Relaxed structures: Bi2Sb2Se3Te3

One point defect at a time was put into Bi2Sb2Se3Te3: Te vacancy (site 3 of 3); Sb-on-Bi antisite (next to 3 Se and 3 Te); Te-on-Bi antisite (next to 3 Se and 3 Te). The perfect cell has 30 atoms. Its lattice was held, and the atoms relaxed.

A neutral Te vacancy (site 3 of 3) in Bi2Sb2Se3Te3 (Cm), 30-atom cell, relaxed in PBE+D3(BJ) (VASP):
29
Lattice="0 -7.285 0 6.309 3.6425 0 -2.103 1.2142 19.4286" pbc="T T T"
Bi 0.015 -2.442 1.77
Bi 4.214 -2.433 1.766
Bi 2.123 1.208 1.77
Te 0.012 -4.897 3.597
Te 2.099 -1.212 3.597
Te 4.247 2.438 3.597
Te 2.049 -3.642 6.337
Te 4.179 0.046 6.337
Sb -0.004 -2.191 7.907
Sb 1.896 1.099 7.907
Sb 4.201 -2.426 8.032
Se 2.241 -1.294 9.703
Se -0.003 -4.78 9.766
Se 4.138 2.393 9.766
Bi -0.064 0.037 11.583
Bi 2.092 -3.677 11.653
Bi 4.231 0.027 11.653
Se 0.015 -2.4 13.177
Se 4.229 -2.442 13.206
Se 2.086 1.187 13.177
Te 0.019 -4.864 15.804
Te 2.126 -1.227 15.807
Te 4.222 2.415 15.804
Sb 2.12 -3.655 17.542
Sb 0.017 -0.01 17.532
Sb 4.225 -0.009 17.542
Se 0.018 -2.44 19.316
Se -2.084 1.203 19.334
Se 2.122 1.205 19.316

A neutral Sb-on-Bi antisite (next to 3 Se and 3 Te) in Bi2Sb2Se3Te3 (Cm), 30-atom cell, relaxed in PBE+D3(BJ) (VASP):
30
Lattice="0 -7.285 0 6.309 3.6425 0 -2.103 1.2142 19.4286" pbc="T T T"
Sb -0.003 -2.427 1.732
Bi 4.203 -2.426 1.711
Bi 2.1 1.216 1.711
Te -0.001 -4.793 3.518
Te 2.047 -1.245 3.518
Te 4.26 2.397 3.518
Te 2.115 -3.649 6.27
Te 0.001 0.012 6.27
Te 4.196 -0.007 6.27
Sb 0.003 -2.43 7.998
Sb 4.209 -2.43 8.013
Sb 2.107 1.212 8.013
Se 0.001 -4.852 9.794
Se 2.099 -1.217 9.794
Se 4.211 2.425 9.794
Bi 2.104 -3.643 11.66
Bi 0.001 0 11.66
Bi 4.206 -0.001 11.66
Se 0.001 -2.429 13.214
Se 4.208 -2.43 13.215
Se 2.105 1.214 13.215
Te -0.002 -4.855 15.806
Te 2.101 -1.213 15.806
Te 4.205 2.429 15.819
Sb 2.095 -3.638 17.538
Sb 0.007 0.005 17.538
Sb 4.205 -0.009 17.538
Se -0.02 -2.417 19.326
Se 2.12 1.226 19.327
Se 4.205 4.836 19.327

A neutral Te-on-Bi antisite (next to 3 Se and 3 Te) in Bi2Sb2Se3Te3 (Cm), 30-atom cell, relaxed in PBE+D3(BJ) (VASP):
30
Lattice="0 -7.285 0 6.309 3.6425 0 -2.103 1.2142 19.4286" pbc="T T T"
Bi 4.196 -2.454 1.711
Te 0.005 -2.431 1.742
Bi 2.12 1.236 1.711
Te -0.028 -4.764 3.507
Te 2.009 -1.236 3.507
Te 4.099 2.49 3.655
Te 2.123 -3.654 6.232
Te 0.002 0.02 6.263
Te 4.19 -0.011 6.263
Sb 0.004 -2.431 7.995
Sb 4.203 -2.431 8.002
Sb 2.103 1.218 8.002
Se -0.008 -4.848 9.781
Se 2.092 -1.211 9.781
Se 4.203 2.43 9.797
Bi 2.112 -3.648 11.64
Bi 0.001 -0.005 11.661
Bi 4.211 0.002 11.661
Se -0.005 -2.425 13.221
Se 4.202 -2.43 13.214
Se 2.102 1.218 13.214
Te 0.014 -4.868 15.809
Te 2.12 -1.22 15.809
Te 4.267 2.393 15.795
Sb 0.018 -0.013 17.512
Sb 4.226 -0.009 17.512
Sb 2.093 -3.637 17.564
Se 0.07 -2.469 19.268
Se 2.143 1.24 19.37
Se 4.204 4.81 19.37
